Relaxed structures: GeSi4C

One point defect at a time was put into GeSi4C: Si vacancy (site 1 of 4); Si-on-Ge antisite. The perfect cell has 30 atoms. Its lattice was held, and the atoms relaxed.

GeSi4C (Imm2), relaxed in PBE (CP2K):
{"group": "Imm2", "cell": {"a": 3.609, "b": 3.682, "c": 15.66}, "sites": [["C", "2a", 0, 0, 0.4941], ["Ge", "2b", 0, 0.5, 0.5662], ["Si", "2a", 0, 0, 0.1625], ["Si", "2a", 0, 0, 0.8429], ["Si", "2b", 0, 0.5, 0.2515], ["Si", "2b", 0, 0.5, 0.9328]]}

A neutral Si vacancy (site 1 of 4) in GeSi4C (Imm2), 30-atom cell, relaxed in PBEsol (VASP):
29
Lattice="3.6498 -7.1653 0 -7.2997 -3.5827 0 -1.8249 -5.374 -7.7728" pbc="T T T"
C -3.59 -14.358 -7.74
C -7.3 -10.748 -7.687
C -0.06 -10.72 -7.74
C -3.681 -10.795 -7.646
C -3.618 -7.118 -7.646
Si -7.329 -8.95 -6.755
Si 0.029 -8.963 -6.755
Si -3.658 -12.588 -6.737
Si 0.008 -12.49 -6.737
Si -3.65 -8.957 -6.689
Si -5.47 -13.041 -5.311
Si -1.825 -12.539 -5.284
Si -5.517 -9.096 -5.292
Si -1.782 -8.818 -5.292
Si -1.83 -4.872 -5.311
Si -5.4 -11.047 -3.935
Si -1.51 -10.682 -3.87
Si -5.789 -7.231 -3.87
Si -1.899 -6.867 -3.935
Si 0 -7.165 -2.562
Si -3.492 -10.8 -2.545
Si -3.808 -7.114 -2.545
Si -3.105 -3.577 -2.548
Si -0.544 -3.588 -2.548
Ge -3.65 -8.957 -1.068
Ge 0.059 -8.971 -1.031
Ge -0.059 -5.359 -1.031
Ge -3.64 -5.329 -1.004
Ge -0.01 -1.836 -1.004

A neutral Si vacancy (site 1 of 4) in GeSi4C (Imm2), 30-atom cell, relaxed in PBE (CP2K):
29
Lattice="3.6817 -7.2189 0 -7.3635 -3.6094 0 -1.8409 -5.4142 -7.83" pbc="T T T"
C -3.619 -14.464 -7.785
C -0.063 -10.802 -7.785
C -3.711 -10.881 -7.689
C -7.363 -10.828 -7.731
C -3.653 -7.166 -7.689
Si -3.686 -12.683 -6.774
Si 0.004 -12.583 -6.774
Si -7.386 -9.015 -6.794
Si 0.022 -9.033 -6.794
Si -3.682 -9.024 -6.719
Si -5.518 -13.119 -5.367
Si -1.845 -4.928 -5.367
Si -1.841 -12.633 -5.325
Si -5.565 -9.152 -5.33
Si -1.798 -8.895 -5.33
Si -5.455 -11.115 -3.971
Si -1.908 -6.933 -3.971
Si -1.538 -10.77 -3.903
Si -5.825 -7.278 -3.903
Si -3.533 -10.879 -2.577
Si -3.83 -7.168 -2.577
Si 0 -7.219 -2.591
Si -3.149 -3.606 -2.561
Si -0.533 -3.613 -2.561
Ge -3.682 -9.024 -1.093
Ge 0.059 -9.033 -1.047
Ge -3.668 -5.378 -1.018
Ge -0.059 -5.404 -1.047
Ge -0.014 -1.841 -1.018

A neutral Si-on-Ge antisite in GeSi4C (Imm2), 30-atom cell, relaxed in PBEsol (VASP):
30
Lattice="3.6498 -7.1653 0 -7.2997 -3.5827 0 -1.8249 -5.374 -7.7728" pbc="T T T"
C -3.635 -14.326 -7.695
C -7.38 -10.75 -7.724
C -3.665 -10.752 -7.695
C 0 -10.748 -7.7
C -3.569 -7.163 -7.724
Si 0.018 -12.533 -6.751
Si -7.309 -8.955 -6.753
Si -3.641 -8.958 -6.753
Si -0.018 -8.963 -6.751
Si -3.65 -12.539 -6.745
Si -5.484 -12.535 -5.343
Si -1.815 -12.544 -5.343
Si -5.475 -8.957 -5.346
Si -1.832 -8.975 -5.323
Si -1.818 -5.356 -5.323
Si -1.833 -10.764 -3.889
Si -5.455 -10.746 -3.905
Si -5.494 -7.167 -3.905
Si -1.825 -7.165 -3.913
Si -1.817 -3.567 -3.889
Si -3.649 -10.809 -2.475
Si -3.656 -7.175 -2.526
Si 0.007 -7.156 -2.526
Si -3.65 -3.583 -2.509
Si -0.001 -3.521 -2.475
Ge -3.642 -8.968 -1.024
Ge 0.028 -8.948 -1.018
Ge -3.677 -5.383 -1.018
Ge -0.008 -5.363 -1.024
Si 0 -1.791 -0.959

A neutral Si-on-Ge antisite in GeSi4C (Imm2), 30-atom cell, relaxed in PBE (CP2K):
30
Lattice="3.6817 -7.2189 0 -7.3635 -3.6094 0 -1.8409 -5.4142 -7.83" pbc="T T T"
C -7.464 -10.831 -7.775
C -3.581 -7.217 -7.775
C -3.667 -14.432 -7.739
C -3.697 -10.834 -7.739
C 0 -10.828 -7.744
Si -3.682 -12.633 -6.778
Si 0.022 -12.624 -6.783
Si -7.376 -9.02 -6.786
Si -3.67 -9.027 -6.786
Si -0.022 -9.033 -6.783
Si -5.533 -12.627 -5.378
Si -1.831 -12.639 -5.378
Si -5.523 -9.024 -5.381
Si -1.849 -9.044 -5.353
Si -1.832 -5.393 -5.353
Si -5.502 -10.828 -3.938
Si -1.85 -10.847 -3.921
Si -5.543 -7.22 -3.938
Si -1.841 -7.219 -3.947
Si -1.832 -3.59 -3.921
Si -3.689 -7.23 -2.56
Si 0.007 -7.207 -2.56
Si -3.681 -10.897 -2.501
Si -3.682 -3.609 -2.543
Si -0.001 -3.541 -2.501
Ge -3.674 -9.036 -1.048
Ge 0.031 -9.014 -1.045
Ge -3.713 -5.424 -1.045
Ge -0.007 -5.402 -1.048
Si 0 -1.805 -0.978
